PbFeO2 (P4/mmm)

This crystal was derived from CaCdO2 (P4/mmm) by replacing Ca by Zn, then replacing Cd by Fe, then replacing Zn by Pb.

PBEsol: plane-wave DFT (our DFT code), gave the structure
PET-OMat-S: machine-learned potential, relaxed for itself
r2SCAN: meta-GGA DFT (our DFT code), relaxed for itself

Computing times, on virtual CPUs of a shared Intel Xeon (Granite Rapids) server
Method | k-points | One run
PBEsol (our DFT code) | 12×12×8 | 69 s on 1 CPU
PW91 (VASP) | 12×12×8 | not given
r2SCAN (our DFT code) | 12×12×8 | 1.8 min on 1 CPU
HSEsol (our DFT code) | 7×7×5 | 2.3 min on 2 CPUs
PET-OMat-S | n/a | under 1 s on 1 CPU
One run is the wall time to compute the 4-atom cell from scratch, at fixed geometry with those k-points, plus any analysis of its bands, orbitals and charges, which differs between methods.

A machine-learned potential finds that this structure, once disturbed, distorts and gains at least 284 meV per atom. The density of states is a broadened average over interpolated bands, and can be 20% or more from the value at the Fermi level itself. So the relaxed lattice, and any moduli, can be off. Bulk PbFeO2 was computed with parallel spins. At its relaxed geometry under PBEsol, the lower of two antiparallel starts ends about 25 meV per magnetic atom higher, and no other order was tried.

The crystal is tetragonal, P4/mmm (No. 123), with a = 3.398 Å, c = 4.760 Å. Its sites are O 1c (1/2, 1/2, 0), 1b (0, 0, 1/2); Pb 1d (1/2, 1/2, 1/2); Fe 1a (0, 0, 0).

Property | Method and value
Formation energy (eV/atom) | PBEsol gives −0.490, r2SCAN gives −0.678
Spin moment per atom (μB) | PBEsol gives 0.96, r2SCAN gives 0.97
Volume per atom (Å³) | PBEsol gives 13.74, PET-OMat-S gives 14.97, r2SCAN gives 14.09
Bulk modulus (GPa) | PBEsol gives 122, PET-OMat-S gives 101
Density of states at E_F (states/eV per atom) | PBEsol gives 1.11, r2SCAN gives 1.08
Shear modulus (GPa) | PBEsol gives 38, PET-OMat-S gives 31

It has no band gap in PBEsol, and the states at the Fermi level are mainly Fe d. In VASP, PBEsol gives a formation energy of −0.539 eV/atom.

At 0 K, PBEsol finds it unstable, with imaginary vibration at the zone centre (down to 263i cm⁻¹).